Crystal record: Au2ZnCl4 (I-4)

This crystal was built from Ag2ZnCl4 (I-4) by replacing Ag by Au.

Method
Structure relaxed by r2SCAN in our DFT code. Also run on that structure: the hybrid HSE06 (our DFT code). Relaxed separately: PBEsol (our DFT code) and the machine-learned potential PET-OMAD-S.

Computing times, on virtual CPUs of a shared AMD EPYC server
Method | k-points | One run
r2SCAN (our DFT code) | 6×6×6 | 53 s on 1 CPU
PBEsol (our DFT code) | 6×6×6 | 43 s on 1 CPU
TM (VASP) | 6×6×6 | not given
HISS (our DFT code) | 4×4×4 | 53 s on 2 CPUs
HSE06 (our DFT code) | 4×4×4 | 42 s on 2 CPUs
PET-OMAD-S | n/a | under 1 s on 1 CPU
One run is the wall time to compute the 7-atom cell from scratch, at fixed geometry with those k-points, plus any analysis of its bands, orbitals and charges, which differs between methods.

A machine-learned potential finds that this structure, once disturbed, distorts and gains at least 185 meV per atom.

Structure
The crystal is tetragonal (I-4). Its primitive cell in POSCAR format:
Au2ZnCl4
1.0
-2.8489 2.8489 5.3374
2.8489 -2.8489 5.3374
2.8489 2.8489 -5.3374
Cl Zn Au
4 1 2
Direct
0.4239 0.8768 0.0488
0.1232 0.172 0.5472
0.828 0.3752 0.9512
0.6248 0.5761 0.4528
0.5 0.5 0
0 0 0
0.25 0.75 0.5

Zn has 4 Cl at 2.28 Å; Au has 4 Cl at 2.58 to 2.59 Å.

Properties
Property | r2SCAN | HSE06 | PBEsol | PET-OMAD-S
Band gap (eV) | 1.18 | 2.20 | 0.74 | n/a
Formation energy (eV/atom) | −0.545 | n/a | −0.399 | −0.364
Volume per atom (Å³) | 24.75 | n/a | 24.25 | 24.48
Harmonic-mean electron mass (m_e) | 0.339 | n/a | 0.284 | n/a
Harmonic-mean hole mass (m_e) | 2.56 | n/a | 1.48 | n/a

In r2SCAN the gap is direct; the valence edge is mainly Au d and Cl p. The hybrid HISS in our DFT code disagrees on the band gap, giving 2.76 eV.

Stability
At 0 K, r2SCAN finds it unstable, with imaginary vibration at the zone centre (down to 78i cm⁻¹).